Crystal record: TbNi4B4 (P42/n)

The starting structure is that of CeIr4B4 (P42/n), with Ce replaced by Tb, and Ir replaced by Ni.

VASP relaxed the atoms and the lattice in PBE, with PBE PAW potentials (B, Ni_pv, Tb_3), a 520 eV cutoff, Gaussian smearing of 0.1 eV and 4×4×7 k-points along the computed cell's own vectors. The spins are collinear and spin–orbit coupling is left out, so no moment has an orbital part. An atom's moment is the part within a sphere round it, so the atoms' moments needn't add up to the cell's.

Computing times, on virtual CPUs of a shared Intel Xeon server
Method | k-points | Work | Runs | Total CPU time
PBE (VASP) | 4×4×7 | 1 cell of 18 atoms, relaxed | 4 | 74 min
A total includes any relaxation, mostly from another method's geometry, and further runs for band edges, spin states, other properties or references, whose cells and meshes can differ.

The 4f electrons of Tb are frozen in the core, as in Tb³⁺, so no computed moment includes theirs. By Hund's rules the free ion has 9 μB, from spin and orbit together, and a crystal's field can lower that. The PBE formation energy is against the pure elements, each relaxed by the same method, and has no fitted corrections. In a test on known compounds, such values lay typically 0.05 eV per atom from measured enthalpies, and over 0.18 in one case of ten. It doesn't show whether the crystal is stable against other compounds.

Net spin moment of the 18-atom cell, without the 4f electrons of Tb: PBE gives 0.00 μB
Formation energy: PBE gives −0.415 eV/atom
Volume: PBE gives 10.53 Å³ per atom

In PBE the state given has no atom with a moment of 0.1 μB or more, and no gap or one of under 0.1 eV. Its spins started with sizes of 1.5 μB on Ni. The crystal was first relaxed from a start with parallel spins, and two other patterns of signs were then tried at that geometry. Both ended with much the same moments as the first. An order that wasn't tried may lie lower. The relaxation kept the symmetry of the atoms and their starting spins. Any distortions of under 0.02 Å were then averaged out.

The crystal is tetragonal, P42/n (No. 86, origin choice 1), with a = 7.081 Å, c = 3.779 Å. These and the sites are of the conventional cell, and the computed one has 18 atoms.

Element | Site | Position | Spin moment in PBE, without the 4f electrons of Tb (μB)
B | 8g | 0.3324, 0.2057, 0.1040 | 0.00
Ni | 8g | 0.6079, 0.1451, 0.1060 | 0.00
Tb | 2a | 0, 0, 0 | 0.00